Computed properties of Au3SnSb2 (I4/mmm)

Au3SnSb2 was built from Au3InSb2 (I4/mmm) by replacing In by Sn.

The geometry is from r2SCAN (VASP, 450 eV cutoff) under symmetry constraints. Values from PBEsol (VASP), the machine-learned potential PET-OMat-S and SG4 (VASP) follow a separate relaxation.

Computing times, on virtual CPUs of a shared Intel Xeon server
Method | k-points | One run
r2SCAN (VASP) | 10×10×10 | 4 min on 2 CPUs
PBEsol (VASP) | 10×10×10 | 2.4 min on 1 CPU
SG4 (VASP) | 10×10×10 | 2.7 min on 1 CPU
HSE06 (VASP) | 8×8×8 | 24 min on 16 CPUs
PET-OMat-S | n/a | under 1 s on 1 CPU
One run is the wall time to compute the 6-atom cell from scratch, at fixed geometry with those k-points, plus any analysis of its bands, orbitals and charges, which differs between methods. HSE06 (VASP) takes its exact exchange from every second k-point along each axis.

SG4 is a GGA for solids, built on the semiclassical atom's expansion to fourth order. The density of states is a broadened average over interpolated bands, and can be 20% or more from the value at the Fermi level itself.

The crystal is tetragonal (I4/mmm). Its primitive cell in POSCAR format:
Au3SnSb2
1.0
0 -4.0044 0
-4.0044 0 0
2.0022 -2.0022 -8.6913
Sn Sb Au
1 2 3
Direct
0.5 0.5 0
0.1583 0.8417 0.6833
0.8417 0.1583 0.3167
0 0 0
0.3305 0.6695 0.3391
0.6695 0.3305 0.6609

At 0 K, PET-OMat-S finds almost no stiffness against one strain.

Property | r2SCAN | PBEsol | PET-OMat-S | SG4
Formation energy (eV/atom) | −0.066 | −0.097 | −0.085 | −0.091
Volume per atom (Å³) | 23.23 | 22.60 | 24.08 | 22.39
Density of states at E_F (states/eV per atom) | 0.39 | 0.43 | n/a | 0.43

It has no band gap in r2SCAN. It has none in HSE06 either.